Relaxed structures: HfVO4

A uniaxial stress strained HfVO4 along [100]. Positive strain is tensile. Indices refer to the conventional cell of the ordered crystal (Cmmm). On the tetragonal axes of the simpler crystal in which V and Hf aren't told apart, [100] is of the type <110>. The atoms and the rest of the lattice relaxed, so that the only stress is the imposed one.

HfVO4 (Cmmm), -0.8% uniaxial strain along [100], spin-polarized, relaxed in PBEsol (VASP):
{"group": "Cmmm", "cell": {"a": 6.476, "b": 6.585, "c": 3.093}, "sites": [["Hf", "2c", 0, 0.5, 0.5], ["O", "4g", 0.2071, 0.5, 0], ["O", "4j", 0, 0.1844, 0.5], ["V", "2a", 0, 0, 0]]}

HfVO4 (Cmmm), +0.8% uniaxial strain along [100], spin-polarized, relaxed in PBEsol (VASP):
{"group": "Cmmm", "cell": {"a": 6.58, "b": 6.595, "c": 3.067}, "sites": [["Hf", "2c", 0, 0.5, 0.5], ["O", "4g", 0.2071, 0.5, 0], ["O", "4j", 0, 0.1839, 0.5], ["V", "2a", 0, 0, 0]]}

HfVO4 (Cmmm), +1.6% uniaxial strain along [100], spin-polarized, relaxed in PBEsol (VASP):
{"group": "Cmmm", "cell": {"a": 6.601, "b": 6.633, "c": 3.055}, "sites": [["Hf", "2c", 0, 0.5, 0.5], ["O", "4h", 0.1837, 0, 0.5], ["O", "4i", 0, 0.293, 0], ["V", "2a", 0, 0, 0]]}

HfVO4 (Cmmm), +1.6% uniaxial strain along [100], other dimensions held, spin-polarized, relaxed in PBEsol (VASP):
{"group": "Cmmm", "cell": {"a": 6.591, "b": 6.633, "c": 3.079}, "sites": [["Hf", "2c", 0, 0.5, 0.5], ["O", "4h", 0.1834, 0, 0.5], ["O", "4i", 0, 0.2934, 0], ["V", "2a", 0, 0, 0]]}
